Relaxed structures: InN

In InN, one In atom in 18 was replaced by Li, Nb or Ta. All runs used one cell of 36 atoms, in which the atoms and the lattice relaxed.

InN (P63mc), relaxed in r2SCAN+D3(BJ)-ATM:
{"group": "P6_3mc", "cell": {"a": 3.54, "c": 5.707}, "sites": [["In", "2b", "1/3", "2/3", 0.4978], ["N", "2b", "1/3", "2/3", 0.8772]]}

Li substituting for In in InN (P63mc), 1 in 18, spin-polarized, relaxed in r2SCAN:
{"group": "R3m", "cell": {"a": 10.619, "c": 17.124}, "sites": [["In", "3a", 0, 0, 0.2212], ["In", "3a", 0, 0, 0.5543], ["In", "9b", 0.2196, 0.1098, 0.0528], ["In", "9b", 0.2202, 0.1101, 0.7233], ["In", "9b", 0.222, 0.444, 0.055], ["In", "18c", 0.0006, 0.3312, 0.8883], ["Li", "3a", 0, 0, 0.8895], ["N", "3a", 0, 0, 0.0139], ["N", "3a", 0, 0, 0.3481], ["N", "3a", 0, 0, 0.6801], ["N", "9b", 0.2211, 0.4422, 0.5148], ["N", "9b", 0.2218, 0.1109, 0.1807], ["N", "9b", 0.2219, 0.4437, 0.1816], ["N", "18c", 0.0008, 0.3335, 0.3481]]}

Li substituting for In in InN (P63mc), 1 in 18, spin-polarized, relaxed in PBEsol (doubtful):
{"group": "R3m", "cell": {"a": 10.567, "c": 17.111}, "sites": [["In", "3a", 0, 0, 0.2211], ["In", "3a", 0, 0, 0.5544], ["In", "9b", 0.2183, 0.1092, 0.0531], ["In", "9b", 0.2203, 0.1101, 0.7242], ["In", "9b", 0.2219, 0.4438, 0.0551], ["In", "18c", 0.0035, 0.3365, 0.5548], ["Li", "3a", 0, 0, 0.8902], ["N", "3a", 0, 0, 0.0125], ["N", "3a", 0, 0, 0.3478], ["N", "3a", 0, 0, 0.6799], ["N", "9b", 0.2214, 0.1107, 0.8483], ["N", "9b", 0.2217, 0.4435, 0.1814], ["N", "9b", 0.2222, 0.1111, 0.1807], ["N", "18c", 0.0009, 0.3337, 0.3478]]}

Li substituting for In in InN (P63mc), 1 in 18, spin-polarized, relaxed in r2SCAN+D3(BJ)-ATM:
{"group": "R3m", "cell": {"a": 10.593, "c": 17.076}, "sites": [["In", "3a", 0, 0, 0.2212], ["In", "3a", 0, 0, 0.5542], ["In", "9b", 0.2193, 0.1097, 0.0527], ["In", "9b", 0.2201, 0.11, 0.7234], ["In", "9b", 0.222, 0.444, 0.055], ["In", "18c", 0.0006, 0.3311, 0.8882], ["Li", "3a", 0, 0, 0.8894], ["N", "3a", 0, 0, 0.0134], ["N", "3a", 0, 0, 0.3481], ["N", "3a", 0, 0, 0.6801], ["N", "9b", 0.2215, 0.4429, 0.515], ["N", "9b", 0.2217, 0.1109, 0.1806], ["N", "9b", 0.2218, 0.4437, 0.1816], ["N", "18c", 0.0009, 0.3335, 0.3482]]}

Nb substituting for In in InN (P63mc), 1 in 18, relaxed in r2SCAN:
{"group": "R3m", "cell": {"a": 10.649, "c": 17.252}, "sites": [["In", "3a", 0, 0, 0.2223], ["In", "3a", 0, 0, 0.5556], ["In", "9b", 0.221, 0.1105, 0.3889], ["In", "9b", 0.2211, 0.4422, 0.7212], ["In", "9b", 0.2218, 0.1109, 0.7205], ["In", "18c", 0.0008, 0.3313, 0.2222], ["N", "3a", 0, 0, 0.0017], ["N", "3a", 0, 0, 0.3476], ["N", "3a", 0, 0, 0.6821], ["N", "9b", 0.203, 0.1015, 0.8515], ["N", "9b", 0.2217, 0.1108, 0.1798], ["N", "9b", 0.2219, 0.1109, 0.5149], ["N", "18c", 0.0001, 0.3335, 0.0148], ["Nb", "3a", 0, 0, 0.8879]]}

Nb substituting for In in InN (P63mc), 1 in 18, relaxed in PBEsol:
{"group": "R3m", "cell": {"a": 10.613, "c": 17.219}, "sites": [["In", "3a", 0, 0, 0.2223], ["In", "3a", 0, 0, 0.5558], ["In", "9b", 0.2211, 0.1105, 0.3889], ["In", "9b", 0.2212, 0.4424, 0.7213], ["In", "9b", 0.2218, 0.1109, 0.7207], ["In", "18c", 0.0008, 0.3314, 0.2223], ["N", "3a", 0, 0, 0.0017], ["N", "3a", 0, 0, 0.3475], ["N", "3a", 0, 0, 0.6821], ["N", "9b", 0.203, 0.1015, 0.8515], ["N", "9b", 0.2217, 0.1109, 0.1797], ["N", "9b", 0.2218, 0.1109, 0.5147], ["N", "18c", 0.0002, 0.3334, 0.0147], ["Nb", "3a", 0, 0, 0.888]]}

Nb substituting for In in InN (P63mc), 1 in 18, relaxed in r2SCAN+D3(BJ)-ATM:
{"group": "R3m", "cell": {"a": 10.624, "c": 17.208}, "sites": [["In", "3a", 0, 0, 0.2223], ["In", "3a", 0, 0, 0.5557], ["In", "9b", 0.221, 0.1105, 0.3888], ["In", "9b", 0.2212, 0.4424, 0.7212], ["In", "9b", 0.2219, 0.1109, 0.7205], ["In", "18c", 0.0008, 0.3314, 0.2222], ["N", "3a", 0, 0, 0.0018], ["N", "3a", 0, 0, 0.3476], ["N", "3a", 0, 0, 0.6822], ["N", "9b", 0.2032, 0.1016, 0.8515], ["N", "9b", 0.2217, 0.1109, 0.1798], ["N", "9b", 0.2218, 0.1109, 0.5149], ["N", "18c", 0.0001, 0.3334, 0.0148], ["Nb", "3a", 0, 0, 0.8878]]}

Ta substituting for In in InN (P63mc), 1 in 18, relaxed in r2SCAN:
{"group": "R3m", "cell": {"a": 10.647, "c": 17.257}, "sites": [["In", "3a", 0, 0, 0.2223], ["In", "3a", 0, 0, 0.5556], ["In", "9b", 0.2211, 0.1105, 0.3889], ["In", "9b", 0.2211, 0.4423, 0.7212], ["In", "9b", 0.2217, 0.1109, 0.7205], ["In", "18c", 0.0008, 0.3312, 0.2223], ["N", "3a", 0, 0, 0.0014], ["N", "3a", 0, 0, 0.3476], ["N", "3a", 0, 0, 0.682], ["N", "9b", 0.2024, 0.1012, 0.8517], ["N", "9b", 0.2217, 0.1108, 0.1798], ["N", "9b", 0.2219, 0.1109, 0.5149], ["N", "18c", 0, 0.3332, 0.3481], ["Ta", "3a", 0, 0, 0.8879]]}

Ta substituting for In in InN (P63mc), 1 in 18, relaxed in PBEsol:
{"group": "R3m", "cell": {"a": 10.612, "c": 17.224}, "sites": [["In", "3a", 0, 0, 0.2223], ["In", "3a", 0, 0, 0.5558], ["In", "9b", 0.2211, 0.1105, 0.3889], ["In", "9b", 0.2212, 0.4424, 0.7213], ["In", "9b", 0.2218, 0.1109, 0.7207], ["In", "18c", 0.0008, 0.3313, 0.2223], ["N", "3a", 0, 0, 0.0015], ["N", "3a", 0, 0, 0.3474], ["N", "3a", 0, 0, 0.682], ["N", "9b", 0.2028, 0.1014, 0.8516], ["N", "9b", 0.2217, 0.1108, 0.1797], ["N", "9b", 0.2218, 0.1109, 0.5147], ["N", "18c", 0.0001, 0.3334, 0.0147], ["Ta", "3a", 0, 0, 0.888]]}

Ta substituting for In in InN (P63mc), 1 in 18, relaxed in r2SCAN+D3(BJ)-ATM:
{"group": "R3m", "cell": {"a": 10.622, "c": 17.214}, "sites": [["In", "3a", 0, 0, 0.2223], ["In", "3a", 0, 0, 0.5557], ["In", "9b", 0.2211, 0.1105, 0.3888], ["In", "9b", 0.2212, 0.4424, 0.7213], ["In", "9b", 0.2218, 0.1109, 0.7205], ["In", "18c", 0.0008, 0.3313, 0.2222], ["N", "3a", 0, 0, 0.0015], ["N", "3a", 0, 0, 0.3476], ["N", "3a", 0, 0, 0.6821], ["N", "9b", 0.2027, 0.1013, 0.8516], ["N", "9b", 0.2217, 0.1108, 0.1798], ["N", "9b", 0.2218, 0.1109, 0.5149], ["N", "18c", 0.0001, 0.3334, 0.0148], ["Ta", "3a", 0, 0, 0.8879]]}
